Crystal record: Ca2WReO6 (Fm-3m)

This crystal was modelled from Sr2CrReO6 (Fm-3m) by replacing Cr by W, then replacing Sr by Ca.

How was it computed?
The geometry is from PBEsol (VASP, 520 eV cutoff) under symmetry constraints. Values from the machine-learned potential CHGNet 0.3.0 follow a separate relaxation.

Computing times, on virtual CPUs of a shared server
Method | k-points | One run
PBEsol (VASP) | 7×7×7 | 6.9 min on 1 CPU
SCAN (VASP) | 7×7×7 | 6.1 min on 1 CPU
CHGNet 0.3.0 | n/a | under 1 s on 1 CPU
One run is the wall time to compute the 10-atom cell from scratch, at fixed geometry with those k-points, plus any analysis of its bands, orbitals and charges, which differs between methods.

A machine-learned potential finds that this structure, once disturbed, distorts and gains at least 142 meV per atom. The density of states is a broadened average over interpolated bands, and can be 20% or more from the value at the Fermi level itself.

Where are the atoms?
The crystal is cubic (Fm-3m). Its primitive cell in fractional coordinates:
a, b, c = 5.553, 5.553, 5.553 Å; α, β, γ = 60°, 60°, 60°
O 0.7473 0.2527 0.2527
O 0.2527 0.7473 0.7473
O 0.2527 0.7473 0.2527
O 0.7473 0.2527 0.7473
O 0.2527 0.2527 0.7473
O 0.7473 0.7473 0.2527
W 0.5 0.5 0.5
Ca 0.25 0.25 0.25
Ca 0.75 0.75 0.75
Re 0 0 0

What does the calculation predict?
Property | Method and value
Formation energy (eV/atom) | PBEsol gives −2.216
Volume per atom (Å³) | PBEsol gives 12.11, CHGNet 0.3.0 gives 13.07
Density of states at E_F (states/eV per atom) | PBEsol gives 0.29

It has no band gap in PBEsol, and the states at the Fermi level are mainly Re d and O p.

What is known of its stability?
At 0 K, CHGNet 0.3.0 finds it unstable, with imaginary vibration at the zone centre (down to 225i cm⁻¹).